Relaxed structures: MnFe2O4

In MnFe2O4, every Fe atom was replaced by Al, V, Ni or Ga. Each began in the structure of MnFe2O4, and the atoms and the lattice relaxed within its symmetry.

MnAl2O4 (Fd-3m), spin-polarized, not the ground state, relaxed in PBEsol (VASP):
{"group": "Fd-3m", "origin": 2, "cell": {"a": 8.194}, "sites": [["Al", "16d", 0, 0, 0.5], ["Mn", "8a", 0.125, 0.125, 0.125], ["O", "32e", 0.0158, 0.0158, 0.7342]]}

MnV2O4 (Fd-3m), spin-polarized, not the ground state, relaxed in PBEsol (VASP):
{"group": "Fd-3m", "origin": 2, "cell": {"a": 8.409}, "sites": [["Mn", "8b", 0.125, 0.125, 0.625], ["O", "32e", 0.0111, 0.0111, 0.2389], ["V", "16c", 0, 0, 0]]}

MnNi2O4 (Fd-3m), spin-polarized, not the ground state, relaxed in PBEsol (VASP):
{"group": "Fd-3m", "origin": 2, "cell": {"a": 8.128}, "sites": [["Mn", "8b", 0.125, 0.125, 0.625], ["Ni", "16c", 0, 0, 0], ["O", "32e", 0.0066, 0.0066, 0.2434]]}

MnGa2O4 (Fd-3m), spin-polarized, not the ground state, relaxed in PBEsol (VASP):
{"group": "Fd-3m", "origin": 2, "cell": {"a": 8.443}, "sites": [["Ga", "16d", 0, 0, 0.5], ["Mn", "8a", 0.125, 0.125, 0.125], ["O", "32e", 0.0131, 0.0131, 0.7369]]}

MnAl2O4 (Fd-3m), held on the lattice of MnFe2O4, spin-polarized, relaxed in PBEsol (VASP):
{"group": "Fd-3m", "origin": 2, "cell": {"a": 8.134}, "sites": [["Al", "16d", 0, 0, 0.5], ["Mn", "8a", 0.125, 0.125, 0.125], ["O", "32e", 0.0156, 0.0156, 0.7344]]}
